Relaxed structures: Na2UO4

The amount of N in Na2UO4 was varied, by putting it in place of one O atom (5-fold site) in cells of 56, 28 and 14 atoms. In each cell the atoms and the lattice relaxed.

Na2UO4 (Pbam), relaxed in AM05+U (VASP):
{"group": "Pbam", "cell": {"a": 5.77, "b": 9.804, "c": 3.526}, "sites": [["Na", "4h", 0.0584, 0.6823, 0.5], ["O", "4g", 0.1425, 0.1759, 0], ["O", "4h", 0.2113, 0.9446, 0.5], ["U", "2a", 0, 0, 0]]}

N substituting for O (5-fold site) in Na2UO4 (Pbam), 3.12% N, spin-polarized, relaxed in PBEsol (our DFT code):
56
Lattice="-0.0115 -5.6955 6.9911 0.0115 5.6955 6.9911 -9.7426 -0.02 0" pbc="T T T"
O -9.224 -1.206 1.747
Na -6.67 -0.341 1.745
Na -3.09 0.302 1.775
O -0.525 1.19 1.75
O -6.618 -2.032 3.493
O -1.732 -0.832 3.499
U -9.739 -0.019 3.495
O -8.004 0.814 3.491
O -3.134 2.01 3.51
U -4.87 2.835 3.496
O -5.41 -4.047 5.232
Na -7.942 -3.192 5.247
Na -1.8 -2.513 5.228
O -4.359 -1.664 5.232
O -9.214 -1.206 5.245
Na -6.66 -0.342 5.245
Na -3.076 0.321 5.249
O -0.51 1.194 5.241
O -5.391 1.646 5.247
Na -7.94 2.503 5.243
Na -1.792 3.171 5.245
O -4.354 4.027 5.242
U -0.018 -5.692 6.991
O -8.026 -4.878 6.991
N -3.163 -3.685 6.991
U -4.844 -2.873 6.991
O -6.576 -2.046 6.991
O -1.732 -0.814 6.991
U -9.737 -0.014 6.991
O -7.997 0.808 6.991
O -3.131 2.014 6.991
U -4.87 2.838 6.991
O -6.608 3.665 6.991
O -1.725 4.858 6.991
Na -7.942 -3.192 8.735
O -9.214 -1.206 8.737
Na -6.66 -0.342 8.737
Na -3.076 0.321 8.733
O -0.51 1.194 8.741
O -5.391 1.646 8.735
Na -7.94 2.503 8.739
Na -1.792 3.171 8.737
O -4.354 4.027 8.74
O -5.41 -4.047 8.751
Na -1.8 -2.513 8.754
O -4.359 -1.664 8.751
O -6.618 -2.032 10.489
O -1.732 -0.832 10.483
U -9.739 -0.019 10.487
O -8.004 0.814 10.492
O -3.134 2.01 10.472
U -4.87 2.835 10.486
O -9.224 -1.206 12.235
Na -6.67 -0.341 12.237
Na -3.09 0.302 12.207
O -0.525 1.19 12.232

N substituting for O (5-fold site) in Na2UO4 (Pbam), 6.25% N, spin-polarized, relaxed in PBEsol (our DFT code):
28
Lattice="-0.023 -5.7046 3.4977 0.023 5.7046 3.4977 -9.7296 -0.0401 0" pbc="T T T"
Na -1.803 -2.519 1.739
O -4.367 -1.679 1.745
O -0.514 1.196 1.746
Na -7.916 2.488 1.745
O -9.203 -1.222 1.753
Na -6.652 -0.359 1.755
Na -3.089 0.297 1.77
O -5.39 1.639 1.763
U -9.748 -5.742 3.498
O -8.014 -4.908 3.498
N -3.167 -3.699 3.498
U -4.852 -2.895 3.498
O -6.585 -2.069 3.498
O -1.734 -0.818 3.498
U -9.728 -0.03 3.498
O -7.99 0.797 3.498
O -3.122 2.014 3.498
U -4.858 2.834 3.498
O -6.595 3.658 3.498
O -1.703 4.868 3.498
O -9.203 -1.222 5.242
Na -6.652 -0.359 5.24
Na -3.089 0.297 5.226
O -0.514 1.196 5.249
O -5.39 1.639 5.232
Na -1.803 -2.519 5.256
O -4.367 -1.679 5.251
Na -7.916 2.488 5.251

N substituting for O (5-fold site) in Na2UO4 (Pbam), 12.5% N, spin-polarized, relaxed in PBEsol (our DFT code):
14
Lattice="0 0 -3.5022 0.0427 5.7205 0 9.708 0.0742 0" pbc="T T T"
Na 6.616 0.348 -1.751
O 9.194 1.277 -1.751
O 4.328 1.698 -1.751
Na 1.818 2.541 -1.751
Na 7.939 3.272 -1.751
O 5.389 4.082 -1.751
O 0.58 4.551 -1.751
Na 3.112 5.408 -1.751
U 0.005 0.015 0
O 1.738 0.851 0
N 6.569 2.084 0
U 4.894 2.874 0
O 3.165 3.702 0
O 8.031 4.965 0

N substituting for O (5-fold site) in Na2UO4 (Pbam), 12.5% N, spin-polarized, relaxed in AM05+U (VASP) (doubtful):
14
Lattice="0 0 -3.5378 0.0323 5.8069 0 9.7479 0.0574 0" pbc="T T T"
Na 6.61 0.353 -1.769
O 9.217 1.3 -1.769
O 4.345 1.686 -1.769
Na 1.784 2.576 -1.769
Na 7.981 3.315 -1.769
O 5.424 4.145 -1.769
O 0.588 4.611 -1.769
Na 3.131 5.473 -1.769
U 0.005 0.02 0
O 1.727 0.844 0
N 6.596 2.109 0
U 4.91 2.904 0
O 3.181 3.729 0
O 8.071 5.053 0
